Computed properties of Nb4Pb4BiSb3 (I4mm)

This crystal was modelled from NbSiSb (P4/nmm) by replacing 25% of the Sb by Bi in an ordered pattern, then replacing Si by Pb.

We optimised the atoms and lattice with plane-wave r2SCAN in VASP, keeping the symmetry. We then ran TM (VASP) on the result. For comparison we relaxed it with PBEsol (VASP) and the machine-learned potential PET-OMat-S.

Computing times, on virtual CPUs of a shared Intel Xeon server
Method | k-points | One run
r2SCAN (VASP) | 6×6×6 | not given
r2SCAN (GPAW) | 6×6×6 | 17 min on 8 CPUs
PBEsol (VASP) | 6×6×6 | not given
TM (VASP) | 6×6×6 | not given
PET-OMat-S | n/a | under 1 s on 1 CPU
One run is the wall time to compute the 12-atom cell from scratch, at fixed geometry with those k-points, plus any analysis of its bands, orbitals and charges, which differs between methods.

TM is Tao and Mo's meta-GGA, which comes from an expansion of the density matrix. The density of states is a broadened average over interpolated bands, and can be 20% or more from the value at the Fermi level itself.

Tetragonal, I4mm (No. 107), with a = 5.759 Å, c = 17.091 Å
Pb 8c (0.250, 0.250, 0.2500)
Nb 2a (0, 0, 0.8823), 2a (0, 0, 0.3841), 4b (0, 1/2, 0.1168)
Bi 2a (0, 0, 0.0559)
Sb 2a (0, 0, 0.5558), 4b (0, 1/2, 0.4440)

Formation energy (eV/atom): r2SCAN gives 0.166, PBEsol gives 0.179, PET-OMat-S gives 0.214
Volume per atom (Å³): r2SCAN gives 23.62, PBEsol gives 22.98, PET-OMat-S gives 24.11
Bulk modulus (GPa): PET-OMat-S gives 89
Density of states within 0.4 eV of E_F (states/eV per atom): r2SCAN gives 0.38, PBEsol gives 0.44, TM gives 0.43

It has no band gap in r2SCAN, and the states at the Fermi level are mainly Nb d.

At 0 K, PET-OMat-S finds no imaginary vibration in a supercell of 48 atoms. In r2SCAN it is unstable against its elements.